Tetragonal Ti2Pd2AlSb from first principles

The starting structure is a calculated one from the Open Quantum Materials Database.

Structure relaxed by r2SCAN in the program VASP. Also run on that structure: the hybrid HSE06 (VASP). Relaxed separately: PBEsol (VASP) and the machine-learned potential MACE-MPA-0.

Computing times, on virtual CPUs of a shared AMD EPYC server
Method | k-points | One run
r2SCAN (VASP) | 6×6×6 | not given
r2SCAN (GPAW) | 6×6×6 | 81 min on 8 CPUs
PBEsol (VASP) | 6×6×6 | not given
mBEEF (VASP) | 6×6×6 | not given
HSE06 (VASP) | 3×3×3 | not given
MACE-MPA-0 | n/a | under 1 s on 1 CPU
One run is the wall time to compute the 12-atom cell from scratch, at fixed geometry with those k-points, plus any analysis of its bands, orbitals and charges, which differs between methods.

Spin-orbit coupling is left out of the properties listed below, though the crystal holds Sb.

data_Ti2Pd2AlSb
_symmetry_space_group_name_H-M 'I-42d'
_symmetry_Int_Tables_number 122
_cell_length_a 6.078
_cell_length_b 6.078
_cell_length_c 12.15
_cell_angle_alpha 90
_cell_angle_beta 90
_cell_angle_gamma 90
loop_
_atom_site_label
_atom_site_fract_x
_atom_site_fract_y
_atom_site_fract_z
Al1 0 0 0
Ti1 0 0 0.2448
Pd1 0.25 0.2615 0.375
Sb1 0 0 0.5

At 0 K, PBEsol finds no imaginary vibration at the zone centre.

Property | Method and value
Band gap (eV) | r2SCAN gives 0.68, HSE06 gives 0.88, PBEsol gives 0.61
Formation energy (eV/atom) | r2SCAN gives −0.672, PBEsol gives −0.618, MACE-MPA-0 gives −0.546
Volume per atom (Å³) | r2SCAN gives 18.70, PBEsol gives 18.32, MACE-MPA-0 gives 18.86
Bulk modulus (GPa) | MACE-MPA-0 gives 105
Harmonic-mean hole mass (m_e) | PBEsol gives 1.53
Highest TO phonon at Γ (cm⁻¹) | PBEsol gives 318, MACE-MPA-0 gives 263

In r2SCAN the gap is direct; the valence edge is mainly Ti d; the conduction edge is mainly Ti d and Pd d.